Relaxed structures: GeS

The amount of Li in GeS was varied, by putting it in place of one Ge atom in cells of 32, 16 and 8 atoms. In each cell the atoms and the lattice relaxed.

GeS (Pnma), relaxed in LDA (SIESTA):
{"group": "Pnma", "cell": {"a": 10.287, "b": 3.696, "c": 4.068}, "sites": [["Ge", "4c", 0.118, 0.75, 0.6178], ["S", "4c", 0.1453, 0.25, 0.0156]]}

Li substituting for Ge in GeS (Pnma), 6.25% Li, relaxed in rev-vdW-DF2 (VASP):
32
Lattice="0.0053 7.2754 4.3243 0.0053 -7.2754 4.3243 10.5317 0 0.013" pbc="T T T"
Li 9.129 0.909 1.535
S 6.837 -2.712 2.169
S 3.684 -0.925 2.152
S 6.776 0.909 2.193
S 3.684 2.744 2.152
Ge 1.227 -4.559 2.739
Ge 1.299 -0.918 2.691
Ge 1.299 2.737 2.691
Ge 6.683 -4.512 3.847
Ge 6.524 -0.871 3.754
Ge 6.524 2.69 3.754
Ge 6.683 6.331 3.847
S 9.015 -4.498 4.333
S 1.598 -2.713 4.315
S 8.924 -0.861 4.334
S 1.624 0.909 4.306
S 8.924 2.68 4.334
S 1.598 4.531 4.315
S 9.015 6.317 4.333
S 1.576 -6.366 4.356
Ge 4.028 -6.366 4.866
Ge 4.011 -2.703 4.876
Ge 4.006 0.909 4.91
Ge 4.011 4.521 4.876
Ge 9.251 -2.737 5.916
Ge 9.251 4.555 5.916
Ge 9.22 0.909 5.967
S 6.843 -2.745 6.493
S 3.668 -0.902 6.501
S 6.863 0.909 6.549
S 3.668 2.721 6.501
Ge 1.233 -0.897 7.063

Li substituting for Ge in GeS (Pnma), 6.25% Li, relaxed in LDA (SIESTA) (doubtful: it relaxed to a cell whose proportions differ from the given one's by over 8%):
32
Lattice="0.0011 7.3925 3.9727 0.0011 -7.3925 3.9727 10.4134 0 0.0019" pbc="T T T"
Li 9.024 0.924 1.486
S 6.59 0.924 1.827
S 6.672 -2.764 1.851
S 3.718 -0.938 2.118
S 3.718 2.786 2.118
Ge 1.291 -0.94 2.449
Ge 1.291 2.788 2.449
Ge 1.237 -4.633 2.497
Ge 6.474 -0.887 3.449
Ge 6.474 2.735 3.449
Ge 6.613 -4.607 3.548
Ge 6.613 6.455 3.548
S 8.911 -0.868 3.801
S 8.911 2.716 3.801
S 8.974 -4.616 3.856
S 8.974 6.464 3.856
S 1.497 -2.769 4.104
S 1.507 0.924 4.082
S 1.497 4.617 4.104
S 1.457 -6.468 4.153
Ge 3.958 -6.468 4.465
Ge 3.961 -2.75 4.466
Ge 3.945 0.924 4.469
Ge 3.961 4.598 4.466
Ge 9.148 -2.774 5.429
Ge 9.148 4.623 5.429
Ge 9.092 0.924 5.5
S 6.673 -2.78 5.823
S 6.668 0.924 5.874
S 3.706 -0.913 6.111
S 3.706 2.761 6.111
Ge 1.238 -0.912 6.47

Li substituting for Ge in GeS (Pnma), 12.5% Li, relaxed in rev-vdW-DF2 (VASP):
16
Lattice="-0.0068 3.7567 3.8271 -0.0068 -3.7567 3.8271 10.8548 0 -0.0222" pbc="T T T"
Ge 4.099 0.939 1.053
S 6.707 0.939 1.097
S 3.953 -0.955 2.832
Ge 6.964 -0.909 2.848
Ge 6.964 2.788 2.848
Ge 1.403 -1.002 2.899
S 9.39 -0.901 2.882
S 9.39 2.779 2.882
S 1.296 -2.818 4.614
S 1.257 0.939 4.644
Ge 9.557 0.939 4.553
Li 9.542 -2.818 4.723
Ge 4.16 0.939 4.891
S 6.703 0.939 4.904
Ge 1.396 -0.876 6.726
S 3.946 -0.923 6.659

Li substituting for Ge in GeS (Pnma), 12.5% Li, relaxed in LDA (SIESTA):
16
Lattice="0.0004 3.7177 3.7194 0.0004 -3.7177 3.7194 10.6143 0 -0.0015" pbc="T T T"
S 6.609 0.929 0.929
Li 9.298 0.929 0.931
Ge 1.277 -0.939 2.791
S 3.951 -0.93 2.794
Ge 6.749 -0.94 2.797
S 9.268 -0.925 2.8
S 3.951 2.788 2.794
S 9.268 2.784 2.8
S 1.313 -2.788 4.648
Ge 3.98 -2.788 4.647
S 1.307 0.929 4.647
Ge 3.997 0.929 4.639
Ge 9.301 0.929 4.6
S 6.625 0.929 4.653
Ge 1.277 -0.92 6.511
Ge 6.75 -0.918 6.517

Li substituting for Ge in GeS (Pnma), 25% Li, relaxed in rev-vdW-DF2 (VASP):
8
Lattice="0 3.7104 0 0.0064 0 3.7325 10.6903 0 0.0192" pbc="T T T"
S 1.303 0.928 0.851
Li 9.376 0.928 0.939
Ge 4.014 0.928 0.977
S 6.622 0.928 0.997
S 3.921 2.783 2.771
Ge 6.986 2.783 2.812
S 9.303 2.783 2.796
Ge 1.262 2.783 2.864
